Relaxed structures: Ba2SrGe6

Films of Ba2SrGe6 with (100) faces were cut to different thicknesses. Each has the bulk's composition, and bare surfaces. Indices refer to the conventional cell of the ordered crystal (Immm). The in-plane lattice was held at the bulk's, and all atoms relaxed.

Ba2SrGe6 (Immm), relaxed in PBEsol:
{"group": "Immm", "cell": {"a": 4.656, "b": 7.068, "c": 15.984}, "sites": [["Ba", "4i", 0, 0, 0.3285], ["Ge", "4g", 0, 0.327, 0], ["Ge", "8l", 0, 0.1733, 0.136], ["Sr", "2b", 0, 0.5, 0.5]]}

The (100) surface of Ba2SrGe6 (Immm), 4.7 Å film, relaxed in r2SCAN:
18
Lattice="16.3666 0 0 0 7.0603 0 0 0 15.33" pbc="T T F"
Sr 0 0 6.039
Ba 3.124 3.53 6.664
Ba 13.243 3.53 6.664
Ge 6.185 2.357 6.781
Ge 10.182 2.357 6.781
Ge 6.185 4.703 6.781
Ge 10.182 4.703 6.781
Ge 8.183 1.205 7.663
Ge 0 2.325 7.667
Ge 0 4.735 7.667
Ge 8.183 5.855 7.663
Ge 1.999 1.173 8.549
Ge 14.368 1.173 8.549
Ge 1.999 5.888 8.549
Ge 14.368 5.888 8.549
Ba 5.06 0 8.666
Ba 11.307 0 8.666
Sr 8.183 3.53 9.291

The (100) surface of Ba2SrGe6 (Immm), 4.7 Å film, relaxed in PBEsol:
18
Lattice="15.9841 0 0 0 7.0682 0 0 0 15.33" pbc="T T F"
Sr 0 0 6.238
Ge 5.972 2.354 6.651
Ge 10.012 2.354 6.651
Ba 2.974 3.534 6.742
Ba 13.01 3.534 6.742
Ge 5.972 4.714 6.651
Ge 10.012 4.714 6.651
Ge 7.992 1.21 7.489
Ge 7.992 5.858 7.489
Ge 0 2.324 7.841
Ge 0 4.744 7.841
Ba 5.018 0 8.588
Ba 10.966 0 8.588
Ge 2.02 1.18 8.679
Ge 13.964 1.18 8.679
Ge 2.02 5.888 8.679
Ge 13.964 5.888 8.679
Sr 7.992 3.534 9.092

The (100) surface of Ba2SrGe6 (Immm), 7.0 Å film, relaxed in r2SCAN:
27
Lattice="16.3666 0 0 0 7.0603 0 0 0 17.6599" pbc="T T F"
Ge 8.183 1.226 6.381
Ge 6.044 2.315 6.407
Ge 10.323 2.315 6.407
Ge 6.044 4.746 6.407
Ge 10.323 4.746 6.407
Ge 8.183 5.835 6.381
Ba 3.072 3.53 6.547
Ba 13.295 3.53 6.547
Sr 0 0 6.696
Ba 5.391 0 8.83
Ba 10.975 0 8.83
Ge 2.188 1.253 8.83
Ge 14.178 1.253 8.83
Ge 0 2.332 8.83
Sr 8.183 3.53 8.83
Ge 0 4.728 8.83
Ge 2.188 5.808 8.83
Ge 14.178 5.808 8.83
Sr 0 0 10.964
Ba 3.072 3.53 11.113
Ba 13.295 3.53 11.113
Ge 8.183 1.226 11.279
Ge 6.044 2.315 11.253
Ge 10.323 2.315 11.253
Ge 6.044 4.746 11.253
Ge 10.323 4.746 11.253
Ge 8.183 5.835 11.279

The (100) surface of Ba2SrGe6 (Immm), 7.0 Å film, relaxed in PBEsol:
27
Lattice="15.9841 0 0 0 7.0682 0 0 0 17.6599" pbc="T T F"
Ge 7.992 1.228 6.436
Ge 5.844 2.312 6.45
Ge 10.141 2.312 6.45
Ge 5.844 4.756 6.45
Ge 10.141 4.756 6.45
Ge 7.992 5.841 6.436
Ba 2.928 3.534 6.583
Ba 13.056 3.534 6.583
Sr 0 0 6.728
Ba 5.304 0 8.83
Ba 10.681 0 8.83
Ge 2.19 1.251 8.83
Ge 13.794 1.251 8.83
Ge 0 2.331 8.83
Sr 7.992 3.534 8.83
Ge 0 4.737 8.83
Ge 2.19 5.818 8.83
Ge 13.794 5.818 8.83
Sr 0 0 10.932
Ba 2.928 3.534 11.076
Ba 13.056 3.534 11.076
Ge 7.992 1.228 11.224
Ge 5.844 2.312 11.21
Ge 10.141 2.312 11.21
Ge 5.844 4.756 11.21
Ge 10.141 4.756 11.21
Ge 7.992 5.841 11.224

The (100) surface of Ba2SrGe6 (Immm), 9.3 Å film, relaxed in r2SCAN:
36
Lattice="16.3666 0 0 0 7.0603 0 0 0 19.9899" pbc="T T F"
Ge 8.183 1.233 6.34
Ge 8.183 5.828 6.34
Ge 6.054 2.315 6.37
Ge 10.313 2.315 6.37
Ge 6.054 4.745 6.37
Ge 10.313 4.745 6.37
Ba 3.08 3.53 6.587
Ba 13.287 3.53 6.587
Sr 0 0 6.737
Ba 5.327 0 8.708
Ba 11.04 0 8.708
Ge 2.175 1.254 8.758
Ge 14.192 1.254 8.758
Sr 8.183 3.53 8.823
Ge 2.175 5.806 8.758
Ge 14.192 5.806 8.758
Ge 0 2.325 8.928
Ge 0 4.735 8.928
Ge 8.183 1.205 11.061
Ge 8.183 5.855 11.061
Sr 0 0 11.167
Ge 6.008 2.276 11.232
Ge 10.358 2.276 11.232
Ge 6.008 4.784 11.232
Ge 10.358 4.784 11.232
Ba 2.857 3.53 11.282
Ba 13.51 3.53 11.282
Sr 8.183 3.53 13.253
Ba 5.104 0 13.403
Ba 11.263 0 13.403
Ge 2.13 1.215 13.62
Ge 14.237 1.215 13.62
Ge 0 2.297 13.65
Ge 0 4.763 13.65
Ge 2.13 5.846 13.62
Ge 14.237 5.846 13.62

The (100) surface of Ba2SrGe6 (Immm), 9.3 Å film, relaxed in PBEsol:
36
Lattice="15.9841 0 0 0 7.0682 0 0 0 19.9899" pbc="T T F"
Ge 7.992 1.232 6.351
Ge 5.852 2.315 6.37
Ge 10.132 2.315 6.37
Ge 5.852 4.753 6.37
Ge 10.132 4.753 6.37
Ge 7.992 5.836 6.351
Ba 2.948 3.534 6.727
Ba 13.036 3.534 6.727
Sr 0 0 6.882
Ba 5.261 0 8.659
Ba 10.723 0 8.659
Sr 7.992 3.534 8.759
Ge 2.183 1.249 8.875
Ge 13.801 1.249 8.875
Ge 2.183 5.819 8.875
Ge 13.801 5.819 8.875
Ge 0 2.323 9.033
Ge 0 4.746 9.033
Ge 7.992 1.211 10.957
Ge 7.992 5.857 10.957
Ge 5.809 2.285 11.115
Ge 10.175 2.285 11.115
Ge 5.809 4.784 11.115
Ge 10.175 4.784 11.115
Sr 0 0 11.231
Ba 2.731 3.534 11.331
Ba 13.253 3.534 11.331
Sr 7.992 3.534 13.108
Ba 5.044 0 13.263
Ba 10.94 0 13.263
Ge 2.14 1.219 13.62
Ge 13.844 1.219 13.62
Ge 0 2.302 13.639
Ge 0 4.766 13.639
Ge 2.14 5.849 13.62
Ge 13.844 5.849 13.62
